Crystal record: SnGe5Se6 (Pm)

This crystal was derived from SnGe5Te6 (Pm; itself made from GeTe by substitution) by replacing Te by Se.

We optimised the atoms and lattice with plane-wave PBEsol in our DFT code, keeping the symmetry. We then ran the hybrid HSE06@PBE (GPAW) and GLLB-SC (GPAW) on the result. For comparison we relaxed it with the machine-learned potential PET-MAD-S 1.6.

Computing times, on virtual CPUs of a shared Intel Xeon (Granite Rapids) server
Method | k-points | One run
PBEsol (our DFT code) | 6×2×5 | not given
GLLB-SC (GPAW) | 6×2×5 | 2.6 min on 2 CPUs
HSE06@PBE (GPAW) | 4×1×3 | 1.8 min on 2 CPUs
PET-MAD-S 1.6 | n/a | under 1 s on 1 CPU
One run is the wall time to compute the 12-atom cell from scratch, at fixed geometry with those k-points, plus any analysis of its bands, orbitals and charges, which differs between methods.

The HSE06@PBE k-mesh misses a band edge, which was reached by a step of 0.49 eV along the PBEsol bands.

The crystal is monoclinic (Pm). Its primitive cell in fractional coordinates:
a, b, c = 4.036, 11.929, 5.693 Å; α, β, γ = 90°, 91.89°, 90°
Ge 0.0077 0.6705 0.9915
Ge 0.0077 0.3295 0.9915
Ge 0.5012 0.1616 0.4966
Ge 0.0103 0 0.9937
Ge 0.5012 0.8384 0.4966
Sn 0.4898 0.5 0.5044
Se 0.9595 0.6784 0.5291
Se 0.4442 0.5 0.0121
Se 0.9595 0.3216 0.5291
Se 0.4543 0.1654 0.0267
Se 0.9582 0 0.528
Se 0.4543 0.8346 0.0267

Sn has 6 Se at 2.80 to 3.03 Å; Ge has 6 Se at 2.64 to 3.07 Å.

Property | Method and value
Band gap (eV) | HSE06@PBE gives 0.42, GLLB-SC gives 0.29
Formation energy (eV/atom) | PBEsol gives −0.271, PET-MAD-S 1.6 gives −0.201
Volume per atom (Å³) | PBEsol gives 22.83, PET-MAD-S 1.6 gives 24.56
Bulk modulus (GPa) | PET-MAD-S 1.6 gives 31

At 0 K, PET-MAD-S 1.6 finds no imaginary vibration in a supercell of 48 atoms.